ScTaBi2Cl2 (P2/m)

ScTaBi2Cl2 was modelled from ScTaAs2Cl2 (P2/m; itself made from NbSe2 by substitution) by replacing As by Bi.

We optimised the atoms and lattice with plane-wave PBE+D3(BJ) in our DFT code, keeping the symmetry. We then ran r2SCAN+rVV10 (VASP) on the result.

Computing times, on virtual CPUs of a shared Intel Xeon (Granite Rapids) server
Method | k-points | One run
PBE+D3(BJ) (our DFT code) | 6×11×6 | 2.1 min on 1 CPU
r2SCAN+rVV10 (VASP) | 6×11×6 | not given
One run is the wall time to compute the 6-atom cell from scratch, at fixed geometry with those k-points, plus any analysis of its bands, orbitals and charges, which differs between methods.

The cell's proportions changed by 23% as it relaxed. A machine-learned potential finds that this structure, once disturbed, distorts and gains at least 30 meV per atom. The density of states is a broadened average over interpolated bands, and can be 20% or more from the value at the Fermi level itself.

The crystal is monoclinic (P2/m). Its primitive cell in POSCAR format:
ScTaBi2Cl2
1.0
6.4562 0 -0.0245
0 3.2075 0
-0.0601 0 6.9889
Cl Sc Bi Ta
2 1 2 1
Direct
0.3124 0 0.7828
0.6876 0 0.2172
0 0 0
0.2043 0.5 0.3183
0.7957 0.5 0.6817
0.5 0.5 0

Property | PBE+D3(BJ) | r2SCAN+rVV10
Formation energy (eV/atom) | −0.609 | n/a
Volume per atom (Å³) | 24.12 | n/a
Density of states at E_F (states/eV per atom) | 0.51 | 0.43

It has no band gap in PBE+D3(BJ), and the states at the Fermi level are mainly Ta d, Bi p and Sc d.